Relaxed structures: In3Al2AsSb4

One point defect at a time was put into In3Al2AsSb4: Al vacancy; Al interstitial. The perfect cell has 30 atoms. Its lattice was held, and the atoms relaxed.

A neutral Al vacancy in In3Al2AsSb4 (C2), 30-atom cell, relaxed in r2SCAN:
29
Lattice="7.0064 0 7.0614 -7.0122 0 7.0673 7.0093 -9.4554 -0.0029" pbc="T T T"
Sb 2.137 -2.918 0.794
In 4.247 -7.55 1.621
Sb 6.353 -9.311 2.597
Al 8.492 -7.664 2.903
Al 1.508 -4.458 2.904
As 3.487 -5.838 3.557
Al 5.499 -4.502 4.168
Sb 0.533 -2.637 4.644
Sb 7.648 -5.991 4.833
In 2.874 -7.532 5.547
In 2.805 -1.171 5.49
Sb 5.011 -9.358 5.918
Sb 4.875 -2.941 6.28
In -0.007 -4.321 6.922
In 6.932 -7.604 7.066
In 6.967 -1.247 7.19
Sb 9.109 -9.241 7.898
Sb 2.072 -6.08 7.852
In -2.769 -1.106 8.467
In 4.116 -4.263 8.698
Sb 6.345 -5.959 9.318
Sb -0.666 -2.848 9.27
Al 1.512 -1.433 9.988
As 3.539 -8.963 10.543
As 3.597 -2.561 10.663
Al 5.524 -7.637 11.255
Sb 7.636 -9.172 11.918
In 2.812 -4.27 12.516
Sb 4.875 -6.088 13.352

A neutral Al vacancy in In3Al2AsSb4 (C2), 30-atom cell, relaxed in PBEsol:
29
Lattice="6.9794 0 7.0246 -6.9877 0 7.0329 6.9835 -9.4135 -0.0041" pbc="T T T"
Sb 2.129 -2.89 0.8
In 4.232 -7.508 1.611
Sb 6.288 -9.292 2.623
Al 8.44 -7.645 2.879
Al 1.477 -4.424 2.911
As 3.461 -5.814 3.548
Al 5.478 -4.484 4.148
Sb 0.437 -2.57 4.609
Sb 7.625 -5.966 4.814
In 2.763 -1.187 5.447
In 2.907 -7.531 5.528
Sb -1.957 -0.001 5.806
Sb 4.847 -2.918 6.253
In 0.015 -4.303 6.872
In 6.877 -7.604 7.014
In 6.929 -1.227 7.165
Sb 2.076 -6.056 7.808
Sb 9.073 -9.198 7.852
In -2.737 -1.096 8.42
In 4.093 -4.23 8.67
Sb -0.641 -2.837 9.22
Sb 6.311 -5.936 9.251
Al 1.535 -1.428 9.951
As 3.521 -8.932 10.486
As 3.665 -2.491 10.637
Al 5.501 -7.598 11.201
Sb 7.615 -9.125 11.867
In 2.803 -4.226 12.445
Sb 4.85 -6.043 13.288

A neutral Al interstitial in In3Al2AsSb4 (C2), 30-atom cell, relaxed in r2SCAN:
31
Lattice="7.0064 0 7.0614 -7.0122 0 7.0673 7.0093 -9.4554 -0.0029" pbc="T T T"
Sb 2.12 -2.86 0.85
Al 6.432 -5.988 2.03
Sb 6.332 -9.068 2.254
Al 1.474 -4.449 2.883
Al 8.55 -7.641 2.996
As 3.431 -5.785 3.589
Al 5.514 -4.513 4.157
Al -1.548 -1.217 4.209
Sb 0.659 -2.652 4.664
Sb 7.703 -5.933 4.916
In 2.861 -1.118 5.542
In 2.718 -7.406 5.575
Sb 4.831 -9.135 6.276
Sb 4.887 -2.923 6.253
In 0.087 -4.149 6.933
In 6.942 -7.509 7.131
In 6.985 -1.24 7.087
Sb 8.998 -9.27 7.87
Sb 2.109 -6.001 7.961
In 10.993 -7.478 8.618
In -2.823 -1.087 8.63
In 4.201 -4.211 8.66
Sb -0.648 -2.766 9.349
Sb 6.334 -5.926 9.372
Al 1.486 -1.302 10.014
As 3.502 -2.589 10.644
As 3.553 -8.922 10.651
Al 5.528 -7.581 11.294
Sb 7.616 -9.117 11.907
In 2.875 -4.232 12.652
Sb 4.953 -6.01 13.384

A neutral Al interstitial in In3Al2AsSb4 (C2), 30-atom cell, relaxed in PBEsol:
31
Lattice="6.9794 0 7.0246 -6.9877 0 7.0329 6.9835 -9.4135 -0.0041" pbc="T T T"
Sb 2.116 -2.842 0.847
Al 6.362 -5.938 2.02
Sb 6.296 -9.009 2.239
Al 1.494 -4.449 2.859
Al 8.512 -7.602 2.971
As 3.463 -5.777 3.55
Al 5.497 -4.464 4.19
Al -1.541 -1.211 4.182
Sb 0.67 -2.633 4.608
Sb 7.68 -5.898 4.887
In 2.716 -7.369 5.539
In 2.845 -1.103 5.505
Sb 4.808 -9.099 6.246
Sb 4.862 -2.884 6.252
In 0.109 -4.121 6.876
In 6.898 -7.462 7.085
In 6.968 -1.221 7.063
Sb 8.913 -9.254 7.818
Sb 2.094 -5.971 7.911
In 10.919 -7.491 8.546
In 4.179 -4.205 8.624
In -2.805 -1.085 8.593
Sb 6.313 -5.897 9.327
Sb -0.653 -2.777 9.3
Al 1.472 -1.318 9.974
As 3.543 -8.879 10.592
As 3.491 -2.591 10.594
Al 5.513 -7.546 11.246
Sb 7.594 -9.076 11.849
In 2.872 -4.217 12.598
Sb 4.944 -5.981 13.335
